Relaxed structures: Mg2SeTe

In Mg2SeTe, every Mg atom was replaced by Zn or Cd. Each began in the structure of Mg2SeTe, and the atoms and the lattice relaxed within its symmetry.

Mg2SeTe (R3m), relaxed in mBEEF (VASP):
{"group": "R3m", "cell": {"a": 4.38, "c": 21.524}, "sites": [["Mg", "3a", 0, 0, 0.0004], ["Mg", "3a", 0, 0, 0.4883], ["Se", "3a", 0, 0, 0.1199], ["Te", "3a", 0, 0, 0.6179]]}

Zn2SeTe (R3m), relaxed in mBEEF (VASP):
{"group": "R3m", "cell": {"a": 4.174, "c": 20.586}, "sites": [["Se", "3a", 0, 0, 0.1185], ["Te", "3a", 0, 0, 0.6179], ["Zn", "3a", 0, 0, 0.4902], ["Zn", "3a", 0, 0, 0.9998]]}

Cd2SeTe (R3m), relaxed in mBEEF (VASP):
{"group": "R3m", "cell": {"a": 4.504, "c": 22.056}, "sites": [["Cd", "3a", 0, 0, 0.0013], ["Cd", "3a", 0, 0, 0.5103], ["Se", "3a", 0, 0, 0.8803], ["Te", "3a", 0, 0, 0.3816]]}
